Relaxed structures: Ti3Co5

In Ti3Co5, one Ti atom in 12 (10-fold site) was replaced by Mg, Sc or W. All runs used one cell of 32 atoms, in which the atoms and the lattice relaxed.

Ti3Co5 (Cmmm), spin-polarized, relaxed in r2SCAN (doubtful):
{"group": "Cmmm", "cell": {"a": 6.246, "b": 7.741, "c": 4.07}, "sites": [["Co", "2b", 0, 0.5, 0], ["Co", "4e", 0.25, 0.25, 0], ["Co", "4h", 0.2146, 0, 0.5], ["Ti", "2a", 0, 0, 0], ["Ti", "4j", 0, 0.2875, 0.5]]}

Mg substituting for Ti (10-fold site) in Ti3Co5 (Cmmm), 1 in 12, spin-polarized, relaxed in PBEsol:
{"group": "Fmm2", "cell": {"a": 7.763, "b": 12.728, "c": 15.291}, "sites": [["Co", "8b", 0.25, 0.25, 0.2535], ["Co", "8c", 0, 0.1087, 0.7502], ["Co", "8c", 0, 0.1109, 0.2536], ["Co", "8c", 0, 0.1415, 0.4994], ["Co", "8c", 0, 0.1421, 0.9981], ["Co", "8d", 0.2442, 0, 0.5018], ["Co", "16e", 0.2446, 0.1306, 0.6241], ["Co", "16e", 0.2495, 0.1208, 0.8742], ["Mg", "4a", 0, 0, 0.1098], ["Ti", "4a", 0, 0, 0.3946], ["Ti", "4a", 0, 0, 0.6051], ["Ti", "4a", 0, 0, 0.894], ["Ti", "8b", 0.25, 0.25, 0.4978], ["Ti", "8c", 0, 0.2491, 0.8561], ["Ti", "8c", 0, 0.2493, 0.1445], ["Ti", "8d", 0.2489, 0, 0.2465]]}

Sc substituting for Ti (10-fold site) in Ti3Co5 (Cmmm), 1 in 12, spin-polarized, relaxed in PBEsol:
{"group": "Fmm2", "cell": {"a": 7.745, "b": 12.813, "c": 15.311}, "sites": [["Co", "8b", 0.25, 0.25, 0.2518], ["Co", "8c", 0, 0.1089, 0.7504], ["Co", "8c", 0, 0.1102, 0.2524], ["Co", "8c", 0, 0.1412, 0.4997], ["Co", "8c", 0, 0.1439, 0.9967], ["Co", "8d", 0.2439, 0, 0.4992], ["Co", "16e", 0.2444, 0.129, 0.625], ["Co", "16e", 0.2497, 0.1239, 0.8746], ["Sc", "4a", 0, 0, 0.1059], ["Ti", "4a", 0, 0, 0.3947], ["Ti", "4a", 0, 0, 0.6053], ["Ti", "4a", 0, 0, 0.8951], ["Ti", "8b", 0.25, 0.25, 0.4992], ["Ti", "8c", 0, 0.2497, 0.1449], ["Ti", "8c", 0, 0.2499, 0.8557], ["Ti", "8d", 0.2488, 0, 0.7502]]}

W substituting for Ti (10-fold site) in Ti3Co5 (Cmmm), 1 in 12, spin-polarized, relaxed in PBEsol:
{"group": "Fmm2", "cell": {"a": 7.695, "b": 12.859, "c": 15.244}, "sites": [["Co", "8b", 0.25, 0.25, 0.2503], ["Co", "8c", 0, 0.1072, 0.2491], ["Co", "8c", 0, 0.1087, 0.7494], ["Co", "8c", 0, 0.1412, 0.5003], ["Co", "8c", 0, 0.1415, 0.001], ["Co", "8d", 0.2471, 0, 0.0015], ["Co", "16e", 0.2479, 0.1254, 0.1251], ["Co", "16e", 0.2496, 0.124, 0.3748], ["Ti", "4a", 0, 0, 0.3947], ["Ti", "4a", 0, 0, 0.6048], ["Ti", "4a", 0, 0, 0.895], ["Ti", "8b", 0.25, 0.25, 0.4988], ["Ti", "8c", 0, 0.2498, 0.1454], ["Ti", "8c", 0, 0.25, 0.854], ["Ti", "8d", 0.2484, 0, 0.7502], ["W", "4a", 0, 0, 0.1056]]}

W substituting for Ti (10-fold site) in Ti3Co5 (Cmmm), 1 in 12, spin-polarized, relaxed in r2SCAN (doubtful):
{"group": "Fmm2", "cell": {"a": 8.119, "b": 12.589, "c": 15.464}, "sites": [["Co", "8b", 0.25, 0.25, 0.2496], ["Co", "8c", 0, 0.1057, 0.2495], ["Co", "8c", 0, 0.1071, 0.7496], ["Co", "8c", 0, 0.1419, 0.0014], ["Co", "8c", 0, 0.1433, 0.5002], ["Co", "8d", 0.2482, 0, 0.0004], ["Co", "16e", 0.2477, 0.1242, 0.1249], ["Co", "16e", 0.2495, 0.1249, 0.3749], ["Ti", "4a", 0, 0, 0.3944], ["Ti", "4a", 0, 0, 0.6059], ["Ti", "4a", 0, 0, 0.8918], ["Ti", "8b", 0.25, 0.25, 0.4995], ["Ti", "8c", 0, 0.2493, 0.6432], ["Ti", "8c", 0, 0.2494, 0.856], ["Ti", "8d", 0.2486, 0, 0.7504], ["W", "4a", 0, 0, 0.109]]}
